Relaxed structures: Co3Al4

Films of Co3Al4 with (11-20) faces were cut to different thicknesses. Each has the bulk's composition, and bare surfaces. The in-plane lattice was held at the bulk's, and all atoms relaxed.

Co3Al4 (R3m), spin-polarized, relaxed in r2SCAN (doubtful):
{"group": "R3m", "cell": {"a": 2.716, "c": 43.036}, "sites": [["Al", "3a", 0, 0, 0.4345], ["Al", "3a", 0, 0, 0.5717], ["Al", "3a", 0, 0, 0.7137], ["Al", "3a", 0, 0, 0.9929], ["Co", "3a", 0, 0, 0.1467], ["Co", "3a", 0, 0, 0.2827], ["Co", "3a", 0, 0, 0.8578]]}

The (11-20) surface of Co3Al4 (R3m), 4.1 Å film, spin-polarized, relaxed in PBEsol:
21
Lattice="14.3026 -0.0016 0 -0.51 4.6523 0 0 0 15.7017" pbc="T T F"
Al 11.857 3.666 6.339
Al 9.912 0.306 6.396
Al 0.028 2.378 6.4
Al 3.623 4.281 6.51
Co 2.023 0.963 6.739
Co 7.833 1.699 6.75
Co 5.838 2.989 6.761
Co 6.015 0.636 7.851
Al 12.118 1.343 7.851
Al 3.903 1.976 7.851
Al 9.757 2.696 7.851
Co 1.79 3.29 7.851
Co 7.651 4.049 7.851
Al -0.347 4.605 7.851
Co 5.838 2.989 8.94
Co 2.023 0.963 8.963
Co 7.833 1.699 8.952
Al 3.623 4.281 9.192
Al 9.912 0.306 9.306
Al 0.028 2.378 9.302
Al 11.857 3.666 9.363

The (11-20) surface of Co3Al4 (R3m), 4.1 Å film, spin-polarized, relaxed in r2SCAN (doubtful):
21
Lattice="14.4318 0.0045 0 -0.5126 4.6762 0 0 0 15.7017" pbc="T T F"
Al 10.063 0.316 6.415
Al -0.059 2.443 6.4
Al 11.969 3.728 6.372
Al 3.665 4.258 6.452
Co 2.028 1.007 6.676
Co 7.944 1.655 6.743
Co 5.881 2.984 6.742
Al 0.117 0.048 7.851
Co 6.116 0.591 7.851
Al 12.219 1.386 7.851
Al 3.965 1.929 7.851
Al 9.87 2.71 7.851
Co 1.75 3.344 7.851
Co 7.741 4.011 7.851
Co 2.028 1.007 9.026
Co 7.944 1.655 8.959
Co 5.881 2.984 8.959
Al 3.665 4.258 9.249
Al 10.063 0.316 9.287
Al -0.059 2.443 9.301
Al 11.969 3.728 9.329

The (11-20) surface of Co3Al4 (R3m), 5.4 Å film, spin-polarized, relaxed in PBEsol:
28
Lattice="14.3026 -0.0016 0 -0.51 4.6523 0 0 0 17.0525" pbc="T T F"
Al 0.102 2.311 6.347
Al 11.879 3.695 6.279
Al 9.849 0.399 6.359
Al 3.634 4.246 6.477
Co 2.049 0.886 6.825
Co 7.804 1.746 6.888
Co 5.813 2.993 6.942
Al 12.123 1.357 7.718
Co 6.02 0.612 7.81
Al 3.865 1.933 7.821
Al 9.742 2.786 7.778
Co 1.778 3.254 7.793
Co 7.637 4.111 7.828
Al -0.303 4.553 7.828
Co 7.892 1.785 9.224
Al -0.048 2.227 9.225
Co 5.765 2.938 9.243
Al 3.61 4.26 9.231
Al 9.997 0.46 9.274
Co 2.033 0.927 9.26
Al 11.868 3.684 9.335
Co 6.067 0.667 10.11
Co 1.794 3.212 10.228
Co 7.549 4.072 10.164
Al 3.889 1.92 10.576
Al 9.594 2.725 10.694
Al -0.153 4.637 10.706
Al 12.134 1.369 10.774

The (11-20) surface of Co3Al4 (R3m), 5.4 Å film, spin-polarized, relaxed in r2SCAN (doubtful):
28
Lattice="14.4318 0.0045 0 -0.5126 4.6762 0 0 0 17.0525" pbc="T T F"
Al 11.961 3.728 6.322
Al 10.008 0.343 6.376
Al -0.053 2.387 6.371
Al 3.729 4.273 6.494
Co 2.03 0.956 6.776
Co 7.922 1.685 6.813
Co 5.903 3.002 6.906
Al 12.21 1.373 7.743
Al 3.931 1.937 7.797
Al 9.846 2.742 7.783
Co 1.759 3.327 7.777
Al -0.38 4.659 7.829
Co 6.138 0.619 7.858
Co 7.744 4.068 7.859
Co 8.001 1.73 9.193
Al -0.124 2.321 9.223
Co 5.881 2.957 9.195
Al 10.102 0.403 9.269
Co 2.015 0.988 9.276
Al 11.954 3.711 9.31
Al 3.674 4.275 9.256
Co 6.159 0.664 10.147
Co 7.666 4.023 10.24
Co 1.774 3.294 10.277
Al 3.985 1.935 10.558
Al 0.203 0.049 10.681
Al 12.217 1.39 10.731
Al 9.752 2.681 10.677

The (11-20) surface of Co3Al4 (R3m), 6.8 Å film, spin-polarized, relaxed in PBEsol:
35
Lattice="14.3026 -0.0016 0 -0.51 4.6523 0 0 0 18.4034" pbc="T T F"
Al 9.777 0.313 6.335
Al 0.128 2.352 6.337
Al 11.854 3.663 6.268
Al 3.695 4.306 6.479
Co 2.089 0.92 6.805
Co 7.771 1.669 6.85
Co 5.819 3.017 6.89
Al 12.119 1.33 7.687
Al 9.702 2.696 7.739
Al 3.89 1.992 7.82
Co 1.793 3.317 7.789
Al -0.302 4.609 7.773
Co 7.613 4.018 7.927
Co 6.041 0.652 7.96
Al 9.952 0.396 9.202
Co 2.031 0.981 9.202
Co 7.863 1.738 9.202
Al 0.055 2.319 9.202
Co 5.797 2.973 9.202
Al 11.866 3.645 9.202
Al 3.566 4.288 9.202
Co 6.041 0.652 10.443
Co 7.613 4.018 10.476
Al 3.89 1.992 10.583
Co 1.793 3.317 10.614
Al -0.302 4.609 10.63
Al 12.119 1.33 10.717
Al 9.702 2.696 10.664
Co 5.819 3.017 11.514
Co 2.089 0.92 11.598
Co 7.771 1.669 11.553
Al 3.695 4.306 11.924
Al 9.777 0.313 12.068
Al 0.128 2.352 12.066
Al 11.854 3.663 12.136

The (11-20) surface of Co3Al4 (R3m), 6.8 Å film, spin-polarized, relaxed in r2SCAN (doubtful):
35
Lattice="14.4318 0.0045 0 -0.5126 4.6762 0 0 0 18.4034" pbc="T T F"
Al 11.955 3.725 6.305
Al 9.962 0.319 6.368
Al -0.017 2.41 6.351
Al 3.75 4.286 6.469
Co 2.073 0.958 6.749
Co 7.89 1.648 6.84
Co 5.894 3.009 6.888
Al 12.216 1.372 7.714
Al 9.825 2.713 7.743
Al 0.153 0.011 7.785
Al 3.954 1.962 7.81
Co 1.773 3.329 7.762
Co 7.729 4.032 7.932
Co 6.127 0.616 7.97
Al 10.074 0.4 9.202
Co 2.011 1.015 9.202
Co 7.953 1.726 9.202
Al -0.019 2.361 9.202
Co 5.876 2.976 9.202
Al 11.973 3.691 9.202
Al 3.583 4.275 9.202
Co 6.127 0.616 10.433
Co 7.729 4.032 10.471
Al 0.153 0.011 10.619
Al 3.954 1.962 10.594
Co 1.773 3.329 10.641
Al 12.216 1.372 10.69
Al 9.825 2.713 10.661
Co 5.894 3.009 11.515
Co 7.89 1.648 11.563
Co 2.073 0.958 11.655
Al 3.75 4.286 11.934
Al 9.962 0.319 12.035
Al -0.017 2.41 12.052
Al 11.955 3.725 12.098
